Relaxed structures: Ga3AlO6

The amount of Sn in Ga3AlO6 was varied, by putting it in place of one Ga atom (site 3 of 3) in cells of 40 and 20 atoms. In each cell the atoms and the lattice relaxed.

Sn substituting for Ga (site 3 of 3) in Ga3AlO6 (R3), 8.33% Sn, relaxed in PBEsol (VASP):
{"group": "R3", "cell": {"a": 10.007, "c": 13.468}, "sites": [["Al", "3a", 0, 0, 0.8486], ["Al", "9b", 0.0007, 0.4995, 0.851], ["Ga", "3a", 0, 0, 0.1382], ["Ga", "3a", 0, 0, 0.6399], ["Ga", "9b", 0.0024, 0.501, 0.3569], ["Ga", "9b", 0.0081, 0.504, 0.6398], ["Ga", "9b", 0.1675, 0.8295, 0.4805], ["O", "9b", 0.0015, 0.6489, 0.7521], ["O", "9b", 0.0029, 0.1491, 0.753], ["O", "9b", 0.0032, 0.8434, 0.2474], ["O", "9b", 0.0065, 0.3481, 0.2514], ["O", "9b", 0.008, 0.8259, 0.5828], ["O", "9b", 0.0157, 0.1842, 0.0855], ["O", "9b", 0.1573, 0.4729, 0.0888], ["O", "9b", 0.174, 0.1562, 0.9162], ["Sn", "3a", 0, 0, 0.3572]]}

Sn substituting for Ga (site 3 of 3) in Ga3AlO6 (R3), 16.7% Sn, relaxed in PBEsol (VASP):
20
Lattice="2.5229 4.3698 0 5.0459 0 0 -2.5229 1.4566 -9.05" pbc="T T T"
Ga 2.523 4.37 -8.635
O -0.837 1.555 -7.834
O 1.594 2.867 -7.834
O 4.288 4.317 -7.834
Al 2.523 1.457 -6.966
Ga 0 2.913 -6.447
O 1.021 1.447 -5.673
O 3.265 2.762 -5.673
O 0.76 4.531 -5.673
Ga 2.523 4.37 -4.87
Ga 2.523 1.457 -4.184
O 4.303 1.387 -3.422
O 1.694 3.033 -3.422
O 4.095 4.32 -3.422
Al 5.046 2.913 -2.525
Ga 2.523 4.37 -2.08
O 0.575 1.601 -1.199
O 3.622 3.072 -1.199
O 5.895 4.067 -1.199
Sn 2.523 1.457 -0.41
